Relaxed structures: LaNiO3

The amount of Sc in LaNiO3 was varied, by putting it in place of one Ni atom in cells of 40 and 20 atoms. In each cell the atoms and the lattice relaxed.

LaNiO3 (R-3c), spin-polarized, relaxed in HISS:
{"group": "R-3c", "cell": {"a": 5.443, "c": 13.06}, "sites": [["La", "6a", 0, 0, 0.25], ["Ni", "6b", 0, 0, 0], ["O", "18e", 0, 0.4495, 0.25]]}

Sc substituting for Ni in LaNiO3 (R-3c), 12.5% Sc, spin-polarized, relaxed in r2SCAN:
{"group": "R-3", "cell": {"a": 10.993, "c": 13.172}, "sites": [["La", "6c", 0, 0, 0.255], ["La", "18f", 0.005, 0.5037, 0.2487], ["Ni", "3b", 0, 0, 0.5], ["Ni", "9d", 0, 0.5, 0.5], ["Ni", "9e", 0, 0.5, 0], ["O", "18f", 0.0032, 0.7808, 0.2484], ["O", "18f", 0.0035, 0.7223, 0.7477], ["O", "18f", 0.0583, 0.8838, 0.9134], ["O", "18f", 0.0605, 0.1685, 0.4166], ["Sc", "3a", 0, 0, 0]]}

Sc substituting for Ni in LaNiO3 (R-3c), 12.5% Sc, spin-polarized, relaxed in PBEsol (doubtful):
{"group": "R-3", "cell": {"a": 10.889, "c": 13.043}, "sites": [["La", "6c", 0, 0, 0.2546], ["La", "18f", 0.0067, 0.5046, 0.2489], ["Ni", "3b", 0, 0, 0.5], ["Ni", "9d", 0, 0.5, 0.5], ["Ni", "9e", 0, 0.5, 0], ["O", "18f", 0.0034, 0.724, 0.7455], ["O", "18f", 0.0041, 0.7793, 0.2467], ["O", "18f", 0.0584, 0.8834, 0.9131], ["O", "18f", 0.0641, 0.1668, 0.4168], ["Sc", "3a", 0, 0, 0]]}

Sc substituting for Ni in LaNiO3 (R-3c), 25% Sc, spin-polarized, relaxed in r2SCAN:
{"group": "R-3", "cell": {"a": 5.534, "c": 26.547}, "sites": [["La", "6c", 0, 0, 0.128], ["La", "6c", 0, 0, 0.3781], ["Ni", "3b", 0, 0, 0.5], ["Ni", "6c", 0, 0, 0.2492], ["O", "18f", 0.0039, 0.4424, 0.8745], ["O", "18f", 0.0115, 0.4459, 0.3769], ["Sc", "3a", 0, 0, 0]]}

Sc substituting for Ni in LaNiO3 (R-3c), 25% Sc, spin-polarized, relaxed in PBEsol (doubtful):
{"group": "R-3", "cell": {"a": 5.492, "c": 26.262}, "sites": [["La", "6c", 0, 0, 0.1283], ["La", "6c", 0, 0, 0.3786], ["Ni", "3b", 0, 0, 0.5], ["Ni", "6c", 0, 0, 0.2489], ["O", "18f", 0.0053, 0.4442, 0.8746], ["O", "18f", 0.012, 0.4467, 0.3771], ["Sc", "3a", 0, 0, 0]]}

Sc substituting for Ni in LaNiO3 (R-3c), 25% Sc, spin-polarized, relaxed in HSE06:
{"group": "R-3", "cell": {"a": 5.536, "c": 26.501}, "sites": [["La", "6c", 0, 0, 0.1281], ["La", "6c", 0, 0, 0.3777], ["Ni", "3b", 0, 0, 0.5], ["Ni", "6c", 0, 0, 0.2494], ["O", "18f", 0.0076, 0.4428, 0.8744], ["O", "18f", 0.0109, 0.4407, 0.3768], ["Sc", "3a", 0, 0, 0]]}

Sc substituting for Ni in LaNiO3 (R-3c), 25% Sc, spin-polarized, relaxed in HISS:
{"group": "R-3", "cell": {"a": 5.522, "c": 26.458}, "sites": [["La", "6c", 0, 0, 0.1278], ["La", "6c", 0, 0, 0.3773], ["Ni", "3b", 0, 0, 0.5], ["Ni", "6c", 0, 0, 0.2494], ["O", "18f", 0.0081, 0.5616, 0.8744], ["O", "18f", 0.0107, 0.5682, 0.3769], ["Sc", "3a", 0, 0, 0]]}
